Relaxed structures: Hg4Zn3Te7

One point defect at a time was put into Hg4Zn3Te7: Te vacancy (site 2 of 7); Te vacancy (site 6 of 7). The perfect cell has 42 atoms. Its lattice was held, and the atoms relaxed.

Hg4Zn3Te7 (Cm), relaxed in r2SCAN+D3(BJ)-ATM:
{"group": "Cm", "cell": {"a": 7.759, "b": 4.48, "c": 25.888, "beta": 95.73}, "sites": [["Hg", "2a", 0, 0, 0.9999], ["Hg", "2a", 0.2166, 0.5, 0.1502], ["Hg", "2a", 0.283, 0, 0.8492], ["Hg", "2a", 0.3554, 0.5, 0.5662], ["Te", "2a", 0.036, 0.5, 0.6079], ["Te", "2a", 0.1081, 0, 0.3242], ["Te", "2a", 0.1806, 0.5, 0.0416], ["Te", "2a", 0.2467, 0, 0.74], ["Te", "2a", 0.3191, 0.5, 0.4572], ["Te", "2a", 0.3972, 0, 0.1917], ["Te", "2a", 0.4637, 0.5, 0.8912], ["Zn", "2a", 0.07, 0.5, 0.7101], ["Zn", "2a", 0.1423, 0, 0.4269], ["Zn", "2a", 0.4312, 0, 0.2937]]}

A neutral Te vacancy (site 2 of 7) in Hg4Zn3Te7 (Cm), 42-atom cell, relaxed in r2SCAN:
41
Lattice="-0.0001 -7.7967 -0.0002 -6.7522 3.8983 -0.0002 -0.0011 2.5982 -25.8699" pbc="T T T"
Te -2.299 -3.925 -24.82
Te -4.456 -0.027 -24.82
Te -0.001 0.113 -24.81
Hg -2.249 -3.919 -22.032
Hg -4.504 -0.021 -22.033
Hg -0.001 0.001 -22.022
Te -4.496 -2.614 -20.908
Te 0 -2.61 -20.929
Te -2.257 1.285 -20.908
Zn -4.502 -2.62 -18.291
Zn 0 -2.624 -18.304
Zn -2.251 1.278 -18.29
Te -0.001 -5.225 -17.454
Te -2.249 -1.322 -17.469
Te -4.504 2.576 -17.469
Zn 0 -5.234 -14.814
Zn -2.244 -1.329 -14.837
Zn -4.51 2.569 -14.837
Te -2.25 -3.928 -14.015
Te -4.504 -0.029 -14.015
Te -0.001 -0.044 -13.985
Hg -2.335 -3.858 -11.223
Hg -0.001 -0.28 -11.183
Hg -4.42 0.04 -11.222
Te -4.587 -2.608 -10.131
Te -2.167 1.29 -10.132
Te -0.001 -2.776 -9.97
Zn -3.815 -2.993 -7.705
Zn -2.937 0.905 -7.705
Zn 0 -2.238 -7.377
Te -2.303 -1.283 -6.479
Te -4.45 2.615 -6.479
Hg 0 -4.228 -5.543
Hg -2.232 -1.287 -3.051
Hg -4.521 2.611 -3.051
Te 0 -7.44 -2.928
Te -1.988 -4.045 -2.847
Te -4.765 -0.147 -2.847
Hg 0 -7.658 -0.142
Hg -2.149 -3.927 -0.037
Hg -4.604 -0.029 -0.036

A neutral Te vacancy (site 2 of 7) in Hg4Zn3Te7 (Cm), 42-atom cell, relaxed in PBEsol:
41
Lattice="-0.0004 -7.7346 -0.0001 -6.6985 3.8669 -0.0001 -0.0006 2.5777 -25.6321" pbc="T T T"
Te -2.252 -3.885 -24.606
Te -4.447 -0.018 -24.606
Te -6.698 3.955 -24.598
Hg -2.235 -3.887 -21.825
Hg -4.465 -0.019 -21.824
Hg 0 0.009 -21.815
Te -0.001 -2.586 -20.753
Te -4.46 -2.591 -20.728
Te -2.24 1.276 -20.728
Zn -4.466 -2.603 -18.112
Zn 0 -2.608 -18.13
Zn -2.234 1.264 -18.112
Te -0.001 -5.187 -17.298
Te -2.231 -1.316 -17.311
Te -4.469 2.551 -17.311
Zn -0.001 -5.204 -14.664
Zn -2.226 -1.325 -14.684
Zn -4.474 2.542 -14.684
Te -2.231 -3.904 -13.88
Te -4.469 -0.037 -13.88
Te 0 -0.052 -13.842
Hg -2.296 -3.84 -11.104
Hg 0 -0.258 -11.051
Hg -4.402 0.027 -11.104
Te -4.54 -2.594 -10.037
Te -2.159 1.274 -10.036
Te 0 -2.753 -9.865
Zn -3.785 -2.961 -7.619
Zn -2.917 0.907 -7.619
Zn -0.001 -2.278 -7.281
Te -2.277 -1.266 -6.387
Te -4.424 2.602 -6.387
Hg -0.001 -4.106 -5.366
Hg -2.218 -1.266 -3.165
Hg -4.48 2.599 -3.165
Te 0 -7.352 -2.92
Te -1.955 -4.019 -2.832
Te -4.746 -0.152 -2.834
Hg -6.698 -3.794 -0.159
Hg -2.179 -3.873 -0.035
Hg -4.518 -0.006 -0.037

A neutral Te vacancy (site 2 of 7) in Hg4Zn3Te7 (Cm), 42-atom cell, relaxed in r2SCAN+D3(BJ)-ATM:
41
Lattice="-0.0001 -7.7587 -0.0002 -6.7192 3.8793 -0.0002 -0.0011 2.5856 -25.7581" pbc="T T T"
Te -2.294 -3.907 -24.725
Te -4.428 -0.027 -24.725
Te -0.002 0.133 -24.718
Hg -2.237 -3.897 -21.948
Hg -4.483 -0.018 -21.948
Hg 0 0.005 -21.941
Te -4.474 -2.598 -20.819
Te -0.001 -2.592 -20.842
Te -2.247 1.281 -20.819
Zn -4.481 -2.603 -18.209
Zn 0 -2.607 -18.224
Zn -2.24 1.276 -18.209
Te -0.001 -5.194 -17.374
Te -2.238 -1.312 -17.391
Te -4.482 2.567 -17.391
Zn -2.233 -1.319 -14.766
Zn -4.487 2.56 -14.766
Zn 0 -5.205 -14.74
Te -2.241 -3.905 -13.945
Te -4.48 -0.026 -13.945
Te 0 -0.04 -13.917
Hg -2.337 -3.831 -11.162
Hg -4.384 0.048 -11.162
Hg 0 -0.281 -11.126
Te -4.575 -2.588 -10.061
Te -2.145 1.292 -10.061
Te -0.001 -2.77 -9.917
Zn -3.814 -2.983 -7.639
Zn -2.906 0.896 -7.639
Zn 0 -2.258 -7.333
Te -2.284 -1.293 -6.419
Te -4.436 2.586 -6.419
Hg 0 -4.311 -5.563
Hg -2.224 -1.272 -3.052
Hg -4.496 2.607 -3.052
Te -0.001 -7.38 -2.954
Te -1.965 -4.024 -2.856
Te -4.755 -0.145 -2.855
Hg -0.001 -7.595 -0.174
Hg -2.125 -3.911 -0.054
Hg -4.595 -0.031 -0.054
